Relaxed structures from a DFT study of Gd on C's site in SiC (F-43m)

They can include metastable forms and reference structures, such as a clean host or a free molecule. Learned potentials proposed many of the starting structures, and made any amorphous part.

A periodic cell (C71GdSi72, charge +1), relaxed in r2SCAN:
144
Lattice="-8.7134 -6.535 6.535 -8.7134 -6.535 -6.535 8.7134 -6.535 6.535" pbc="T T T"
Si -5.979 -7.109 -3.884
C -9.796 -9.8 -3.265
C -7.63 -7.631 -3.245
C -5.391 -5.46 -3.185
Si -10.889 -8.71 -2.182
Si -6.518 -8.763 -2.118
Si -4.291 -6.561 -2.102
Si -8.705 -6.527 -2.136
C -9.807 -11.972 -1.081
C -5.437 -11.981 -1.082
C -11.981 -9.799 -1.09
C -7.63 -9.821 -1.071
C -3.263 -9.802 -1.088
C -9.8 -7.626 -1.089
C -5.442 -7.634 -1.052
C -3.241 -5.434 -1.064
Si -8.717 -13.045 0.018
Si -10.892 -10.882 0.001
Si -6.528 -10.902 0.01
Si -2.178 -10.903 -0.013
Si -8.715 -8.717 0.01
Si -4.351 -8.726 0.014
Si -6.533 -6.545 0.032
Si -2.156 -6.52 0.008
Si -4.355 -4.357 0.019
Si -2.192 -2.195 -0.006
C -1.147 -9.725 1.041
C -9.806 -14.149 1.091
C -5.438 -14.149 1.092
C -11.982 -11.981 1.092
C -7.623 -11.969 1.094
C -3.255 -11.978 1.093
C -9.807 -9.8 1.092
C -5.439 -9.811 1.092
C -7.624 -7.636 1.096
C -3.296 -7.58 1.077
C 1.087 -7.62 1.091
C -5.459 -5.436 1.093
C -1.071 -5.436 1.088
C -3.277 -3.278 1.089
C 1.097 -3.26 1.092
C -1.131 -1.135 1.083
Gd 1.316 -11.752 1.92
Si -8.717 -15.237 2.179
Si -10.88 -13.065 2.184
Si -6.532 -13.056 2.171
Si -2.178 -13.087 2.16
Si -13.047 -10.895 2.183
Si -8.711 -10.885 2.179
Si -4.357 -10.898 2.179
Si -10.893 -8.712 2.18
Si -6.53 -8.724 2.18
Si 2.171 -8.687 2.182
Si -2.25 -8.623 2.18
Si -8.709 -6.546 2.186
Si -4.372 -6.51 2.181
Si 0.004 -6.516 2.181
Si -2.166 -4.35 2.167
Si 2.177 -4.362 2.177
Si -0.013 -2.181 2.16
Si -0.571 -10.336 2.647
C -7.627 -14.129 3.243
C -3.248 -5.435 3.244
C -5.442 -16.325 3.258
C -11.947 -14.171 3.278
C -3.263 -14.157 3.269
C -9.805 -11.97 3.266
C -5.44 -11.982 3.268
C -1.095 -11.986 3.291
C -11.986 -9.801 3.273
C -7.621 -9.81 3.263
C -3.285 -9.791 3.271
C 1.074 -9.745 3.35
C -9.802 -7.63 3.268
C -5.443 -7.626 3.254
C -1.094 -7.588 3.277
C 3.263 -7.625 3.272
C 1.094 -5.441 3.274
C 3.279 -3.288 3.272
Si -6.535 -15.209 4.314
Si -8.711 -13.056 4.348
Si -6.533 -6.549 4.341
Si -4.324 -4.345 4.316
Si -10.867 -15.26 4.367
Si -4.359 -13.077 4.354
Si -10.883 -10.886 4.361
Si -6.531 -10.892 4.352
Si -2.226 -10.875 4.417
Si -8.707 -8.719 4.351
Si -4.371 -8.702 4.363
Si 4.358 -8.707 4.359
Si -0.022 -8.645 4.433
Si -2.186 -6.508 4.362
Si 2.182 -6.522 4.365
Si -0.005 -4.359 4.358
Si 4.372 -4.374 4.365
Si 2.185 -10.883 4.457
C -7.649 -16.269 5.361
C -5.452 -14.159 5.445
C -9.798 -14.144 5.443
C -7.62 -11.977 5.443
C -9.798 -9.802 5.443
C -5.442 -9.806 5.447
C -7.612 -7.645 5.42
C -3.26 -7.623 5.441
C 5.444 -7.626 5.443
C -5.376 -5.467 5.359
C -3.283 -11.995 5.461
C 1.088 -11.981 5.484
C -1.094 -9.796 5.481
C 3.277 -9.786 5.466
C 1.095 -7.588 5.478
Si -6.467 -17.359 6.276
Si -4.371 -15.259 6.53
Si -8.703 -15.222 6.513
Si -6.535 -13.065 6.529
Si -2.181 -13.08 6.543
Si -8.707 -10.885 6.528
Si -4.368 -10.9 6.539
Si -6.542 -8.718 6.521
Si -2.181 -8.702 6.548
Si -8.736 -6.558 6.514
Si -4.334 -6.523 6.514
Si 4.366 -6.536 6.536
Si -0.005 -10.887 6.566
Si 2.18 -8.696 6.555
C -5.479 -16.367 7.63
C -3.277 -14.168 7.624
C -5.453 -11.983 7.625
C -1.083 -11.999 7.628
C -3.234 -9.844 7.614
C 1.088 -9.791 7.631
C -5.368 -7.683 7.579
Si -4.36 -13.07 8.71
Si -2.163 -10.918 8.718
Si 2.174 -10.882 8.719
Si -4.269 -8.791 8.716
Si 4.364 -8.71 8.708
C -3.271 -11.991 9.796
C 1.09 -11.981 9.804
C -1.091 -9.805 9.79
Si -2.179 -13.075 10.888
Si -0.014 -10.893 10.877
C -1.109 -11.975 11.954

A periodic cell (C71GdSi72, charge +3), relaxed in r2SCAN:
144
Lattice="-8.7134 -6.535 6.535 -8.7134 -6.535 -6.535 8.7134 -6.535 6.535" pbc="T T T"
C -9.858 -7.655 -5.413
Si -6.064 -7.119 -3.779
C -7.666 -7.703 -3.189
C -5.374 -5.469 -3.245
Si -10.87 -8.701 -2.191
Si -6.541 -8.809 -2.082
Si -4.269 -6.559 -2.115
C -11.936 -9.793 -1.099
C -3.285 -9.794 -1.098
C -9.8 -7.622 -1.083
C -5.44 -7.633 -1.07
C -3.236 -5.435 -1.064
C -7.641 -9.846 -1.047
Si -10.85 -10.883 -0.009
Si -6.532 -10.911 0.02
Si -2.229 -10.876 -0.016
Si -8.713 -8.712 0.014
Si -4.356 -8.72 0.017
Si -0.01 -8.688 -0.002
Si -6.534 -6.539 0.012
Si -2.161 -6.532 0.016
Si -4.362 -4.362 0.001
Si -2.208 -2.2 -0.006
Gd -15.353 -11.981 1.09
C -11.932 -11.981 1.088
C -7.627 -11.981 1.088
C -3.277 -11.98 1.089
C -9.794 -9.796 1.1
C -5.449 -9.803 1.098
C -1.144 -9.77 1.054
C -7.619 -7.625 1.094
C -3.278 -7.612 1.091
C 1.096 -7.63 1.078
C -5.449 -5.445 1.088
C -1.068 -5.445 1.089
C -3.278 -3.279 1.086
C 1.097 -3.261 1.099
Si -10.85 -13.078 2.186
Si -2.228 -13.085 2.193
Si -6.532 -13.05 2.157
Si -12.96 -10.883 2.186
Si -8.704 -10.88 2.188
Si -4.363 -10.888 2.182
Si -0.232 -10.87 2.198
Si -10.868 -8.7 2.183
Si -6.533 -8.707 2.187
Si -2.209 -8.691 2.182
Si 2.181 -8.708 2.151
Si -8.701 -6.533 2.179
Si -4.362 -6.528 2.176
Si 0.012 -6.535 2.176
Si -2.162 -4.359 2.16
Si 2.179 -4.369 2.181
Si -0.01 -2.203 2.179
C -7.641 -14.115 3.224
C 1.098 -9.893 3.176
C -3.236 -5.456 3.241
C -11.936 -14.168 3.276
C -3.285 -14.167 3.275
C -9.794 -11.97 3.272
C -5.448 -11.973 3.266
C -1.143 -12.014 3.298
C -11.959 -9.787 3.282
C -7.619 -9.777 3.292
C -3.273 -9.799 3.271
C -9.79 -7.61 3.28
C -5.449 -7.61 3.285
C -1.077 -7.637 3.252
C 3.264 -7.641 3.254
C 1.093 -5.45 3.268
C -1.087 -3.274 3.265
C 3.273 -3.284 3.273
Si -6.54 -15.152 4.26
Si -4.355 -13.053 4.349
Si -0.005 -8.736 4.333
Si -2.155 -6.54 4.343
Si 2.18 -6.542 4.349
Si -4.269 -4.331 4.293
Si -10.87 -15.26 4.368
Si -8.713 -13.055 4.357
Si -0.009 -13.07 4.382
Si -10.868 -10.886 4.368
Si -6.533 -10.884 4.363
Si -2.208 -10.888 4.378
Si 2.181 -10.919 4.36
Si -8.718 -8.69 4.379
Si -4.364 -8.712 4.357
Si 4.35 -8.714 4.355
Si -6.533 -6.507 4.352
Si 0 -4.371 4.355
Si 4.358 -4.373 4.363
C -9.858 -18.481 5.413
C -7.666 -16.258 5.365
C -9.799 -14.152 5.447
C -5.44 -14.142 5.439
C -7.62 -11.975 5.444
C 1.097 -11.991 5.439
C -1.077 -9.816 5.433
C 3.264 -9.816 5.427
C -3.246 -7.639 5.429
C 1.094 -7.648 5.42
C 5.44 -7.627 5.441
C -1.081 -5.457 5.439
C 3.265 -5.454 5.446
C -5.375 -5.422 5.422
C -3.276 -11.98 5.455
C -9.79 -9.789 5.46
C -5.449 -9.785 5.459
C -7.616 -7.533 5.536
Si -6.067 -16.844 5.958
Si -4.269 -15.185 6.512
Si -6.534 -13.057 6.531
Si -2.161 -13.052 6.537
Si -8.701 -10.891 6.536
Si -4.362 -10.895 6.539
Si 0.012 -10.893 6.534
Si -2.155 -8.726 6.529
Si 2.18 -8.719 6.525
Si 8.481 -6.555 6.514
Si -4.247 -6.543 6.525
Si 0.009 -6.545 6.523
Si 4.351 -6.538 6.53
Si -6.532 -8.718 6.561
C -5.373 -16.314 7.605
C -3.236 -14.131 7.635
C -5.45 -11.98 7.623
C -1.066 -11.981 7.624
C -3.237 -9.83 7.612
C 1.094 -9.801 7.618
C -5.372 -7.648 7.643
C -1.081 -7.63 7.612
C 3.264 -7.623 7.614
Si -4.362 -13.066 8.708
Si -2.161 -10.91 8.711
Si 2.179 -10.887 8.701
Si -4.269 -8.776 8.735
Si 0.001 -8.714 8.698
Si 4.357 -8.706 8.695
C -3.276 -11.981 9.792
C 1.097 -11.97 9.808
C -1.087 -9.804 9.794
C 3.273 -9.793 9.782
Si -2.208 -13.073 10.869
Si -0.01 -10.89 10.865

A periodic cell (C71GdSi72, atomic moments summing to 0.5 μB), relaxed in r2SCAN:
144
Lattice="-8.7134 -6.535 6.535 -8.7134 -6.535 -6.535 8.7134 -6.535 6.535" pbc="T T T"
Si -5.972 -7.116 -3.86
C -9.8 -9.801 -3.266
C -7.645 -7.635 -3.244
C -5.392 -5.442 -3.19
Si -8.717 -10.89 -2.176
Si -10.89 -8.708 -2.183
Si -6.51 -8.753 -2.134
Si -4.306 -6.574 -2.119
C -9.809 -11.968 -1.08
C -5.439 -11.983 -1.081
C -11.982 -9.798 -1.093
C -7.628 -9.817 -1.074
C -3.264 -9.802 -1.089
C -9.804 -7.626 -1.087
C -3.248 -5.44 -1.068
C -5.442 -7.636 -1.04
Si -4.348 -13.069 0.001
Si -8.719 -13.047 0.013
Si -10.894 -10.881 0
Si -6.531 -10.899 0.006
Si -2.174 -10.901 -0.013
Si -8.715 -8.717 0.006
Si -4.349 -8.724 0.018
Si -6.534 -6.545 0.029
Si -2.161 -6.524 0.008
Si -4.355 -4.361 0.015
Si -2.193 -2.195 -0.006
Si -0.021 -0.019 -0.011
C -1.131 -9.739 1.035
C -9.807 -14.146 1.089
C -5.44 -14.148 1.091
C -11.983 -11.98 1.091
C -7.625 -11.968 1.091
C -3.257 -11.976 1.093
C -9.808 -9.799 1.091
C -5.442 -9.813 1.09
C -7.628 -7.635 1.096
C -3.287 -7.589 1.084
C 1.085 -7.619 1.091
C -5.459 -5.436 1.093
C -1.073 -5.435 1.084
C -3.278 -3.278 1.086
C 1.095 -3.259 1.092
C -1.137 -1.138 1.081
Gd 1.339 -11.725 1.9
Si -8.72 -15.237 2.175
Si -10.88 -13.066 2.184
Si -6.535 -13.054 2.168
Si -2.176 -13.086 2.162
Si -13.049 -10.892 2.183
Si -8.713 -10.884 2.177
Si -4.362 -10.895 2.18
Si -10.895 -8.71 2.178
Si -6.532 -8.723 2.177
Si 2.171 -8.685 2.183
Si -2.233 -8.643 2.195
Si -8.713 -6.544 2.184
Si -4.369 -6.515 2.178
Si -0.001 -6.513 2.183
Si -2.167 -4.35 2.165
Si 2.178 -4.364 2.18
Si -0.016 -2.177 2.162
Si -0.585 -10.325 2.677
C -7.63 -14.126 3.239
C -3.251 -5.432 3.24
C -5.443 -16.322 3.254
C -11.932 -14.17 3.278
C -3.267 -14.156 3.269
C -9.805 -11.967 3.265
C -5.444 -11.983 3.267
C -1.101 -12 3.292
C -11.985 -9.798 3.271
C -7.622 -9.81 3.261
C -3.306 -9.79 3.272
C 1.088 -9.743 3.347
C -9.804 -7.63 3.265
C -5.448 -7.624 3.253
C -1.098 -7.57 3.277
C 3.264 -7.622 3.271
C 1.091 -5.441 3.273
C 3.277 -3.307 3.274
Si -6.536 -15.204 4.309
Si -8.714 -13.056 4.348
Si -8.71 -8.717 4.35
Si -6.535 -6.548 4.34
Si -4.323 -4.343 4.31
Si -10.867 -15.258 4.364
Si -4.358 -13.072 4.355
Si 0.003 -13.065 4.391
Si -10.888 -10.889 4.361
Si -6.532 -10.89 4.353
Si -2.22 -10.864 4.402
Si -4.377 -8.703 4.362
Si -0.039 -8.656 4.417
Si 4.357 -8.706 4.358
Si -2.187 -6.503 4.359
Si 2.177 -6.524 4.365
Si 4.369 -4.376 4.363
Si 2.187 -10.878 4.452
C -7.648 -16.262 5.351
C -5.453 -14.156 5.442
C -9.796 -14.145 5.443
C -7.622 -11.976 5.442
C -9.801 -9.803 5.441
C -5.448 -9.804 5.449
C -7.618 -7.644 5.417
C -3.262 -7.621 5.439
C 5.443 -7.625 5.442
C -5.373 -5.463 5.35
C -3.285 -11.987 5.46
C 1.087 -11.98 5.48
C -1.1 -9.794 5.494
C 3.278 -9.783 5.467
C 1.089 -7.593 5.472
Si -6.462 -17.351 6.259
Si -4.373 -15.257 6.528
Si -8.704 -15.226 6.513
Si -6.537 -13.064 6.528
Si -2.185 -13.075 6.539
Si -8.708 -10.883 6.529
Si -4.369 -10.895 6.541
Si -6.543 -8.71 6.522
Si -4.341 -6.523 6.511
Si -0.009 -10.885 6.564
Si -2.187 -8.703 6.552
Si 2.176 -8.694 6.551
C -5.477 -16.362 7.625
C -3.279 -14.167 7.622
C -5.455 -11.983 7.623
C -1.087 -11.997 7.628
C -3.248 -9.833 7.621
C 1.088 -9.791 7.63
C -5.384 -7.665 7.57
Si -4.362 -13.068 8.709
Si -2.17 -10.912 8.714
Si 2.175 -10.882 8.717
Si -4.293 -8.77 8.731
Si 4.362 -8.708 8.705
C -3.27 -11.992 9.794
C 1.088 -11.98 9.801
C -1.091 -9.806 9.788
Si -2.179 -13.073 10.886
Si -0.016 -10.893 10.875
C -1.111 -11.976 11.952

A periodic cell (C71GdSi72, charge +4, atomic moments summing to 0.6 μB), relaxed in r2SCAN:
144
Lattice="-8.7134 -6.535 6.535 -8.7134 -6.535 -6.535 8.7134 -6.535 6.535" pbc="T T T"
C -9.862 -7.654 -5.413
Si -6.038 -7.142 -3.753
C -5.385 -5.472 -3.253
C -7.66 -7.684 -3.208
Si -10.87 -8.699 -2.194
Si -6.546 -8.816 -2.075
Si -4.252 -6.551 -2.105
C -14.099 -11.954 -1.106
C -11.942 -9.795 -1.097
C -3.288 -9.793 -1.099
C -9.8 -7.622 -1.086
C -5.443 -7.626 -1.086
C -3.231 -5.428 -1.062
C -7.648 -9.845 -1.049
Si -10.846 -10.885 -0.008
Si -6.532 -10.912 0.02
Si -2.232 -10.877 -0.016
Si -8.716 -8.709 0.014
Si -4.356 -8.721 0.014
Si -0.011 -8.689 0.004
Si -6.539 -6.534 0.011
Si -2.16 -6.535 0.018
Si -4.364 -4.359 0.003
Si -2.211 -2.2 -0.006
C -14.097 -14.174 1.112
Gd -15.369 -11.982 1.089
C -11.93 -11.982 1.088
C -7.628 -11.982 1.088
C -3.28 -11.981 1.088
C -9.794 -9.796 1.099
C -5.45 -9.801 1.095
C -1.148 -9.772 1.054
C -7.619 -7.625 1.092
C -3.28 -7.613 1.087
C 1.094 -7.63 1.08
C -5.449 -5.445 1.088
C -1.069 -5.446 1.088
C -3.281 -3.279 1.088
C 1.094 -3.262 1.098
Si 2.178 -8.705 2.149
Si -10.845 -13.078 2.184
Si -6.532 -13.05 2.157
Si -2.232 -13.084 2.192
Si -12.953 -10.885 2.184
Si -8.702 -10.88 2.189
Si -4.364 -10.888 2.182
Si -0.237 -10.869 2.2
Si -10.863 -8.702 2.188
Si -6.533 -8.706 2.186
Si -2.211 -8.692 2.182
Si -8.703 -6.535 2.178
Si -4.364 -6.533 2.172
Si 0.01 -6.535 2.177
Si -2.16 -4.357 2.157
Si 2.174 -4.368 2.176
Si -0.012 -2.203 2.172
C -7.648 -14.118 3.225
C 1.102 -9.897 3.171
C -3.232 -5.463 3.237
C -11.942 -14.167 3.273
C -3.288 -14.169 3.275
C -9.793 -11.971 3.273
C -5.451 -11.976 3.268
C -1.147 -12.015 3.297
C -11.959 -9.789 3.281
C -7.617 -9.777 3.292
C -3.275 -9.799 3.271
C -9.79 -7.609 3.282
C -5.449 -7.609 3.286
C -1.077 -7.64 3.251
C 3.263 -7.643 3.252
C 1.093 -5.449 3.267
C -1.087 -3.272 3.264
C 3.268 -3.27 3.268
Si -6.546 -15.144 4.252
Si -4.355 -13.056 4.348
Si -0.003 -8.738 4.332
Si -6.536 -6.509 4.347
Si -2.151 -6.545 4.343
Si 2.179 -6.543 4.347
Si -4.253 -4.341 4.281
Si -10.871 -15.263 4.37
Si -8.715 -13.055 4.36
Si -0.011 -13.064 4.382
Si -10.863 -10.882 4.367
Si -6.533 -10.884 4.364
Si -2.211 -10.889 4.378
Si 2.177 -10.919 4.364
Si -8.716 -8.69 4.379
Si -4.365 -8.713 4.357
Si 4.349 -8.715 4.353
Si -0.003 -4.372 4.351
Si 4.358 -4.371 4.364
C -9.862 -18.481 5.413
C -7.66 -16.279 5.384
C -9.799 -14.156 5.447
C -5.443 -14.156 5.444
C -7.619 -11.977 5.445
C 1.095 -11.99 5.44
C -1.077 -9.818 5.43
C 3.264 -9.817 5.426
C -3.246 -7.638 5.43
C 1.094 -7.65 5.419
C 5.437 -7.628 5.44
C -1.081 -5.457 5.438
C 3.262 -5.452 5.443
C -3.279 -11.983 5.456
C -9.79 -9.787 5.46
C -5.45 -9.784 5.46
C -7.612 -7.529 5.541
Si -6.035 -16.817 5.927
Si -4.253 -15.174 6.52
Si -6.54 -13.059 6.535
Si -2.16 -13.051 6.536
Si -8.702 -10.892 6.535
Si -4.364 -10.897 6.536
Si 0.01 -10.893 6.534
Si -2.151 -8.725 6.524
Si 2.179 -8.721 6.524
Si 8.475 -6.558 6.511
Si -4.24 -6.542 6.526
Si 0.01 -6.546 6.522
Si 4.349 -6.538 6.529
Si -6.536 -8.722 6.561
C -5.384 -16.323 7.599
C -3.233 -14.13 7.643
C -5.45 -11.981 7.623
C -1.068 -11.981 7.624
C -3.233 -9.832 7.605
C 1.093 -9.802 7.619
C -1.08 -7.631 7.611
C 3.262 -7.626 7.615
Si -4.365 -13.065 8.711
Si -2.16 -10.912 8.711
Si 2.174 -10.893 8.701
Si -4.254 -8.788 8.727
Si -0.003 -8.718 8.697
Si 4.357 -8.705 8.697
C -3.28 -11.979 9.791
C 1.095 -11.973 9.807
C -1.087 -9.806 9.797
C 3.269 -9.8 9.797
Si -2.212 -13.074 10.868
Si -0.011 -10.898 10.865

A periodic cell (C71GdSi72, charge +2, atomic moments summing to 0.7 μB), relaxed in r2SCAN:
144
Lattice="-8.7134 -6.535 6.535 -8.7134 -6.535 -6.535 8.7134 -6.535 6.535" pbc="T T T"
Si -6.06 -7.123 -3.78
C -7.67 -7.695 -3.192
C -5.381 -5.463 -3.234
Si -10.872 -8.701 -2.192
Si -6.541 -8.803 -2.085
Si -4.28 -6.562 -2.113
C -11.944 -9.793 -1.1
C -3.276 -9.798 -1.096
C -9.801 -7.623 -1.081
C -5.442 -7.637 -1.061
C -3.242 -5.437 -1.066
C -7.642 -9.845 -1.049
Si -10.861 -10.884 -0.01
Si -6.531 -10.912 0.017
Si -2.203 -10.884 -0.014
Si -8.716 -8.714 0.013
Si -4.351 -8.724 0.018
Si -0.016 -8.689 0.003
Si -6.536 -6.54 0.013
Si -2.166 -6.531 0.015
Si -4.361 -4.36 0.004
Si -2.196 -2.195 -0.006
C -11.946 -11.98 1.087
C -7.628 -11.984 1.084
C -3.267 -11.98 1.087
C -9.802 -9.8 1.095
C -5.446 -9.808 1.094
C -1.15 -9.756 1.064
C -7.622 -7.628 1.093
C -3.281 -7.607 1.09
C 1.094 -7.626 1.081
C -5.453 -5.444 1.088
C -1.072 -5.446 1.09
C -3.275 -3.279 1.085
C 1.094 -3.263 1.094
C -1.131 -1.121 1.107
Gd -15.422 -11.903 1.164
Si -10.861 -13.077 2.183
Si -6.531 -13.05 2.156
Si -2.203 -13.081 2.183
Si -12.972 -10.88 2.188
Si -8.708 -10.89 2.177
Si -4.356 -10.89 2.178
Si -0.206 -10.847 2.219
Si -10.874 -8.701 2.179
Si -6.535 -8.716 2.181
Si -2.209 -8.688 2.182
Si 2.177 -8.697 2.167
Si -8.707 -6.536 2.177
Si -4.366 -6.53 2.174
Si 0.006 -6.534 2.18
Si -2.166 -4.358 2.163
Si 2.175 -4.367 2.18
Si -0.013 -2.197 2.172
C -7.642 -14.115 3.225
C 1.095 -9.842 3.228
C -3.246 -5.455 3.245
C -11.944 -14.169 3.274
C -3.276 -14.164 3.269
C -9.801 -11.972 3.267
C -5.445 -11.975 3.261
C -1.148 -12.003 3.311
C -11.963 -9.787 3.281
C -7.623 -9.803 3.266
C -3.275 -9.797 3.27
C -9.796 -7.618 3.269
C -5.449 -7.616 3.273
C -1.083 -7.631 3.26
C 3.269 -7.631 3.259
C 1.092 -5.45 3.269
C -1.087 -3.275 3.265
C 3.269 -3.289 3.275
Si -6.541 -15.153 4.264
Si -4.35 -13.051 4.345
Si 0.001 -8.723 4.346
Si -6.546 -6.531 4.346
Si -2.165 -6.539 4.348
Si -4.287 -4.332 4.295
Si -10.871 -15.261 4.366
Si -8.717 -13.054 4.354
Si -0.015 -13.065 4.378
Si -10.874 -10.888 4.367
Si -6.535 -10.889 4.353
Si -2.207 -10.886 4.379
Si 2.177 -10.903 4.371
Si -8.713 -8.714 4.353
Si -4.367 -8.713 4.354
Si 4.353 -8.71 4.358
Si 2.18 -6.538 4.355
Si -0.003 -4.371 4.356
Si 4.364 -4.373 4.363
C -7.671 -16.26 5.372
C -9.802 -14.149 5.445
C -5.442 -14.132 5.435
C -7.623 -11.976 5.441
C 1.094 -11.988 5.443
C -9.795 -9.798 5.45
C -1.083 -9.808 5.438
C 3.268 -9.809 5.435
C -3.26 -7.633 5.435
C 1.092 -7.633 5.433
C 5.444 -7.626 5.441
C -1.087 -5.455 5.441
C 3.269 -5.452 5.447
C -5.406 -5.436 5.429
C -3.278 -11.978 5.458
C -5.448 -9.796 5.451
C -7.624 -7.615 5.451
Si -6.061 -16.844 5.949
Si -4.279 -15.181 6.51
Si -6.537 -13.055 6.53
Si -2.164 -13.051 6.535
Si -8.708 -10.891 6.532
Si -4.366 -10.896 6.537
Si 0.007 -10.887 6.534
Si -6.545 -8.722 6.535
Si -2.165 -8.72 6.529
Si 2.18 -8.712 6.528
Si 8.576 -6.57 6.498
Si -4.283 -6.539 6.53
Si 0.006 -6.542 6.527
Si 4.359 -6.536 6.531
C -5.377 -16.3 7.609
C -3.241 -14.13 7.631
C -5.453 -11.98 7.624
C -1.07 -11.978 7.622
C -3.245 -9.826 7.613
C 1.093 -9.797 7.617
C -5.403 -7.641 7.628
C -1.088 -7.626 7.613
C 3.268 -7.62 7.614
Si -4.36 -13.062 8.709
Si -2.164 -10.906 8.711
Si 2.175 -10.886 8.7
Si -4.285 -8.773 8.732
Si -0.002 -8.711 8.697
Si 4.362 -8.703 8.694
C -3.273 -11.982 9.791
C 1.094 -11.972 9.804
C -1.085 -9.802 9.792
C 3.269 -9.789 9.776
Si -2.195 -13.073 10.874
Si -0.013 -10.895 10.871
C -1.13 -11.961 11.947

A periodic cell (C35GdSi36, charge +4, net moment 1 μB), relaxed in HSE06:
72
Lattice="0 -4.3567 8.7134 8.7134 0 4.3567 -4.3567 8.7134 0" pbc="T T T"
C -1.171 3.315 1.052
Si -0.266 2.204 2.187
Si -2.245 4.375 2.177
Si 0.069 6.454 2.188
Si 2.657 -0.611 2.808
C 1.073 3.184 3.156
C 1.029 -1.153 3.338
C -1.171 1.073 3.308
C 3.296 1.069 3.279
C -1.115 5.43 3.268
C 3.241 5.43 3.256
C 1.091 7.608 3.274
Si 8.442 -0.022 4.338
Si 2.154 2.183 4.335
Si 6.476 2.212 4.343
Si -0.03 4.305 4.327
Si 2.158 6.492 4.347
Si -0.047 0.01 4.371
Si 4.439 0 4.417
Si 4.322 4.362 4.355
Si -2.226 6.417 4.458
C 3.242 -1.096 5.446
C 1.035 1.141 5.394
C 3.243 3.253 5.421
C 1.091 5.384 5.395
C 5.449 1.111 5.471
C -1.125 3.28 5.458
C -3.329 5.404 5.496
C 5.399 5.458 5.45
C 3.185 7.59 5.487
Si 2.131 0.116 6.432
Si -0.054 -2.174 6.522
Si -0.042 2.197 6.537
Si 4.34 2.197 6.527
Si 2.175 4.334 6.525
Si 0.077 6.509 6.465
Si 4.316 6.512 6.54
Si 6.492 -0.004 6.56
Si -2.216 4.355 6.552
C 1.028 -1.024 7.549
C 5.421 -1.096 7.627
C -1.124 1.119 7.633
C 3.249 1.089 7.611
C 1.081 3.25 7.612
C 5.412 3.275 7.628
C 3.237 5.434 7.624
C -1.069 5.455 7.605
C -3.299 3.353 7.736
Si 2.658 -1.571 8.077
Si 6.532 -2.175 8.705
Si -0.039 0.025 8.705
Si 4.422 0.084 8.716
Si 2.17 2.176 8.71
Si 6.488 2.209 8.74
Si 0.075 4.342 8.705
Si 4.312 4.341 8.714
Si -2.217 2.171 8.752
Gd 2.045 -3.267 9.802
C 5.446 -3.269 9.791
C 3.291 -1.08 9.758
C 7.586 -1.076 9.805
C 1.093 1.06 9.775
C -1.063 3.247 9.841
C 3.242 3.26 9.813
C 5.43 1.139 9.85
Si 4.434 -2.167 10.884
Si 2.167 -0.005 10.856
Si 6.517 0.024 10.903
Si 4.317 2.202 10.924
Si 2.151 4.348 10.874
C 7.536 -3.228 11.956
C 5.411 -1.061 11.977

A periodic cell (C35GdSi36, charge +3), relaxed in HSE06:
72
Lattice="0 -4.3567 8.7134 8.7134 0 4.3567 -4.3567 8.7134 0" pbc="T T T"
C -1.164 3.317 1.059
Si -0.249 2.21 2.192
Si -2.232 4.378 2.189
Si 0.065 6.468 2.206
Si 2.657 -0.588 2.819
C 1.082 3.196 3.168
C -1.161 1.082 3.312
C 3.318 1.092 3.286
C -1.106 5.42 3.279
C 3.249 5.437 3.264
C 1.11 7.614 3.281
C 1.024 -1.155 3.353
Si 8.454 -0.013 4.345
Si 2.167 2.192 4.338
Si -0.025 4.312 4.339
Si -0.039 0.015 4.377
Si 4.431 0 4.409
Si 6.481 2.214 4.352
Si 4.331 4.373 4.362
Si 2.163 6.5 4.354
Si -2.216 6.435 4.453
C 1.05 1.145 5.398
C 3.252 3.268 5.425
C 1.092 5.399 5.407
C 3.248 -1.09 5.45
C 5.451 1.111 5.476
C -1.115 3.28 5.467
C -3.314 5.41 5.506
C 5.41 5.466 5.461
C 3.194 7.597 5.492
Si -0.045 -2.164 6.53
Si 2.143 0.109 6.45
Si -0.029 2.199 6.541
Si 4.344 2.206 6.533
Si 2.179 4.344 6.531
Si 0.066 6.525 6.489
Si 6.499 0.001 6.567
Si -2.204 4.357 6.562
Si 4.321 6.522 6.551
C 1.021 -1.004 7.547
C 5.442 -1.089 7.634
C -1.117 1.127 7.64
C 3.257 1.111 7.613
C 1.088 3.254 7.617
C 5.42 3.281 7.634
C -1.051 5.444 7.614
C 3.244 5.438 7.633
C -3.297 3.353 7.738
Si 2.645 -1.589 8.088
Si 6.538 -2.166 8.711
Si -0.033 0.032 8.713
Si 4.415 0.079 8.71
Si 2.179 2.183 8.716
Si 6.495 2.214 8.745
Si 0.079 4.34 8.713
Si 4.325 4.349 8.724
Si -2.206 2.184 8.76
Gd 2.063 -3.273 9.814
C 5.452 -3.262 9.799
C 3.306 -1.071 9.76
C 7.591 -1.069 9.814
C 1.098 1.068 9.786
C 5.433 1.142 9.849
C 3.25 3.27 9.819
C -1.046 3.248 9.852
Si 4.438 -2.151 10.891
Si 2.176 -0.003 10.86
Si 6.522 0.033 10.908
Si 4.324 2.207 10.927
Si 2.159 4.352 10.884
C 7.545 -3.222 11.963
C 5.422 -1.05 11.986
